Relaxed structures: Mg4Co

In Mg4Co, one Mg atom in 20 was replaced by Li or Cd. All runs used one cell of 25 atoms, in which the atoms and the lattice relaxed.

Mg4Co (I4/m), relaxed in SOGGA (VASP):
{"group": "I4/m", "cell": {"a": 7.664, "c": 3.102}, "sites": [["Co", "2a", 0, 0, 0], ["Mg", "8h", 0.0765, 0.7353, 0.5]]}

Mg4Co (I4/m), relaxed in HSE06 (our DFT code):
{"group": "I4/m", "cell": {"a": 7.683, "c": 3.12}, "sites": [["Co", "2a", 0, 0, 0], ["Mg", "8h", 0.0752, 0.2614, 0.5]]}

Li substituting for Mg in Mg4Co (I4/m), 1 in 20, relaxed in r2SCAN (our DFT code):
25
Lattice="-0.0085 7.6644 0 7.6112 -0.0086 0 -3.8099 3.8365 -7.804" pbc="T T T"
Co -3.796 3.857 -7.784
Co -0.011 7.666 -6.252
Mg 3.208 9.481 -6.263
Mg -1.783 3.246 -6.236
Mg 1.781 4.428 -6.243
Mg 4.395 5.858 -6.234
Co 3.799 3.829 -4.674
Mg -0.594 5.653 -4.663
Mg 2.018 7.074 -4.69
Mg -2.029 8.265 -4.682
Mg 0.585 9.694 -4.692
Mg 3.214 1.795 -3.121
Mg 5.827 3.247 -3.098
Mg 1.753 4.429 -3.118
Mg 4.404 5.841 -3.1
Co 0.005 7.685 -3.142
Mg 0.606 2.014 -1.561
Co 3.765 3.817 -1.561
Li -0.603 5.639 -1.561
Mg 1.957 7.034 -1.561
Mg 5.625 8.206 -1.561
Mg 3.214 1.795 -0.001
Mg 5.827 3.247 -0.023
Mg 1.753 4.429 -0.003
Mg 4.404 5.841 -0.021

Li substituting for Mg in Mg4Co (I4/m), 1 in 20, relaxed in PBEsol (our DFT code):
25
Lattice="-0.0118 7.6876 0 7.6256 -0.0118 0 -3.8187 3.8497 -7.7349" pbc="T T T"
Co -3.805 3.872 -7.713
Mg -1.79 3.269 -6.18
Mg 1.785 4.432 -6.187
Mg 4.392 5.87 -6.177
Co -0.014 7.688 -6.196
Mg 3.22 9.514 -6.214
Mg 0.574 9.72 -4.652
Co 3.804 3.838 -4.633
Mg -0.587 5.676 -4.615
Mg 2.017 7.107 -4.649
Mg -2.034 8.282 -4.642
Mg 3.228 1.804 -3.093
Mg 5.834 3.263 -3.071
Mg 1.758 4.432 -3.09
Mg 4.4 5.852 -3.074
Co 0.002 7.71 -3.116
Mg 0.595 2.017 -1.547
Co 3.773 3.828 -1.547
Li -0.6 5.661 -1.547
Mg 1.95 7.06 -1.547
Mg 5.636 8.212 -1.547
Mg 3.228 1.804 -0.001
Mg 5.834 3.263 -0.023
Mg 1.758 4.432 -0.004
Mg 4.4 5.852 -0.02

Li substituting for Mg in Mg4Co (I4/m), 1 in 20, relaxed in SOGGA (VASP):
25
Lattice="-0.0128 7.6692 0 7.6058 -0.0129 0 -3.8093 3.841 -7.7461" pbc="T T T"
Co -3.796 3.86 -7.726
Mg -1.779 3.254 -6.188
Mg 1.773 4.428 -6.196
Mg 4.387 5.861 -6.187
Co -0.016 7.67 -6.206
Mg 3.203 9.484 -6.22
Mg 2.018 7.082 -4.656
Mg 0.577 9.702 -4.657
Co 3.793 3.829 -4.639
Mg -0.594 5.656 -4.625
Mg -2.036 8.269 -4.648
Mg 3.214 1.793 -3.097
Mg 5.825 3.25 -3.075
Mg 1.744 4.428 -3.093
Mg 4.396 5.843 -3.078
Co 0.001 7.688 -3.118
Mg 0.601 2.017 -1.549
Co 3.76 3.818 -1.549
Li -0.605 5.639 -1.549
Mg 1.955 7.039 -1.549
Mg 5.612 8.202 -1.549
Mg 3.214 1.793 -0.001
Mg 5.825 3.25 -0.024
Mg 1.744 4.428 -0.005
Mg 4.396 5.843 -0.021

Li substituting for Mg in Mg4Co (I4/m), 1 in 20, relaxed in HSE06 (our DFT code):
25
Lattice="-0.0061 7.6759 0 7.6249 -0.0062 0 -3.8155 3.841 -7.8132" pbc="T T T"
Co -3.8 3.871 -7.788
Mg -0.583 5.663 -7.812
Co -0.007 7.678 -6.259
Mg 3.232 9.522 -6.275
Mg -1.808 3.266 -6.241
Mg 1.809 4.424 -6.247
Mg 4.392 5.848 -6.234
Co 3.808 3.837 -4.679
Mg -0.578 5.687 -4.663
Mg 2.001 7.101 -4.697
Mg -2.007 8.265 -4.691
Mg 0.577 9.689 -4.704
Co 0.009 7.706 -3.15
Mg 3.232 1.822 -3.127
Mg 5.814 3.261 -3.104
Mg 1.785 4.422 -3.126
Mg 4.4 5.828 -3.106
Mg 0.595 1.997 -1.563
Co 3.776 3.824 -1.563
Li -0.596 5.67 -1.563
Mg 1.92 7.045 -1.563
Mg 5.669 8.193 -1.563
Mg 5.814 3.261 -0.021
Mg 1.785 4.422 0
Mg 4.4 5.828 -0.02

Cd substituting for Mg in Mg4Co (I4/m), 1 in 20, relaxed in r2SCAN (our DFT code):
25
Lattice="-0.004 7.6722 0 7.6391 -0.004 0 -3.8215 3.8381 -7.7892" pbc="T T T"
Mg 3.226 9.492 -6.251
Mg -1.792 3.26 -6.222
Mg 1.79 4.44 -6.228
Mg 4.413 5.863 -6.218
Co -0.011 7.668 -6.238
Co 3.81 3.83 -4.667
Mg -0.592 5.658 -4.653
Mg 2.026 7.094 -4.683
Mg -2.031 8.279 -4.677
Mg 0.591 9.701 -4.687
Mg 3.23 1.801 -3.116
Mg 5.846 3.253 -3.104
Mg 1.78 4.432 -3.11
Mg 4.41 5.853 -3.104
Co 0.003 7.694 -3.114
Mg 0.606 2.026 -1.558
Co 3.784 3.82 -1.558
Cd -0.591 5.565 -1.558
Mg 2.014 7.068 -1.558
Mg 5.619 8.244 -1.558
Co 0.007 0.021 -0.002
Mg 3.23 1.801 0
Mg 5.846 3.253 -0.012
Mg 1.78 4.432 -0.005
Mg 4.41 5.853 -0.012

Cd substituting for Mg in Mg4Co (I4/m), 1 in 20, relaxed in PBEsol (our DFT code):
25
Lattice="-0.0065 7.6856 0 7.6474 -0.0065 0 -3.8269 3.846 -7.7303" pbc="T T T"
Mg -1.798 3.276 -6.174
Mg 1.794 4.437 -6.181
Mg 4.405 5.866 -6.172
Co -0.014 7.682 -6.193
Mg 3.235 9.511 -6.206
Mg 0.578 9.712 -4.651
Co 3.813 3.836 -4.63
Mg -0.586 5.672 -4.617
Mg 2.022 7.116 -4.649
Mg -2.033 8.283 -4.641
Mg 3.243 1.808 -3.093
Mg 5.849 3.273 -3.077
Mg 1.78 4.43 -3.087
Mg 4.406 5.857 -3.079
Co 0 7.702 -3.088
Mg 0.598 2.023 -1.546
Co 3.784 3.826 -1.546
Cd -0.578 5.582 -1.546
Mg 2.014 7.087 -1.546
Mg 5.626 8.245 -1.546
Co 0.007 0.016 -0.004
Mg 3.243 1.808 0.001
Mg 5.849 3.273 -0.015
Mg 1.78 4.43 -0.006
Mg 4.406 5.857 -0.013

Cd substituting for Mg in Mg4Co (I4/m), 1 in 20, relaxed in SOGGA (VASP):
25
Lattice="-0.0065 7.6628 0 7.6264 -0.0064 0 -3.8165 3.8346 -7.7446" pbc="T T T"
Mg -1.787 3.259 -6.186
Mg 1.783 4.43 -6.193
Mg 4.4 5.856 -6.184
Co -0.014 7.659 -6.204
Mg 3.219 9.476 -6.217
Mg 2.023 7.087 -4.656
Mg 0.584 9.69 -4.658
Co 3.803 3.825 -4.638
Mg -0.591 5.648 -4.625
Mg -2.034 8.265 -4.65
Mg 3.227 1.796 -3.098
Mg 5.84 3.255 -3.084
Mg 1.769 4.424 -3.091
Mg 4.402 5.847 -3.085
Co -0.001 7.677 -3.093
Mg 0.601 2.025 -1.549
Co 3.776 3.816 -1.549
Cd -0.587 5.563 -1.549
Mg 2.013 7.059 -1.549
Mg 5.603 8.228 -1.549
Co 0.006 0.015 -0.005
Mg 3.227 1.796 0
Mg 5.84 3.255 -0.014
Mg 1.769 4.424 -0.006
Mg 4.402 5.847 -0.013

Cd substituting for Mg in Mg4Co (I4/m), 1 in 20, relaxed in HSE06 (our DFT code):
25
Lattice="-0.0012 7.6848 0 7.6551 -0.0012 0 -3.8282 3.843 -7.7968" pbc="T T T"
Co -3.82 3.875 -7.794
Mg 3.251 9.534 -6.259
Mg -1.817 3.281 -6.229
Mg 1.818 4.437 -6.231
Mg 4.412 5.855 -6.222
Co -0.007 7.681 -6.243
Co 3.821 3.838 -4.673
Mg -0.576 5.692 -4.657
Mg 2.01 7.123 -4.686
Mg -2.01 8.28 -4.684
Mg 0.584 9.698 -4.694
Mg 3.25 1.827 -3.117
Mg 5.834 3.265 -3.112
Mg 1.815 4.424 -3.112
Mg 4.404 5.844 -3.11
Co 0.007 7.717 -3.121
Mg 0.591 2.014 -1.559
Co 3.805 3.831 -1.559
Cd -0.588 5.57 -1.559
Mg 1.985 7.092 -1.559
Mg 5.663 8.236 -1.559
Mg 3.25 1.827 -0.002
Mg 5.834 3.265 -0.006
Mg 1.815 4.424 -0.007
Mg 4.404 5.844 -0.009
